Relaxed structures: Ba2ZrTiO6

The crystal structure of Ba2ZrTiO6 was changed from P4/mmm to R3m, Pmm2 or P4mm. The composition was held, and the atoms and the lattice relaxed within each structure's symmetry.

Ba2ZrTiO6 (Pmm2), unstable to distortion according to a learned potential, relaxed in PBE (Quantum ESPRESSO):
{"group": "Pmm2", "cell": {"a": 4.154, "b": 5.823, "c": 5.823}, "sites": [["Ba", "1a", 0, 0, 0.0209], ["Ba", "1b", 0, 0.5, 0.5203], ["O", "1a", 0, 0, 0.5227], ["O", "1b", 0, 0.5, 0.0215], ["O", "2h", 0.5, 0.2576, 0.2643], ["O", "2h", 0.5, 0.2579, 0.7798], ["Ti", "1d", 0.5, 0.5, 0.0199], ["Zr", "1c", 0.5, 0, 0.5203]]}
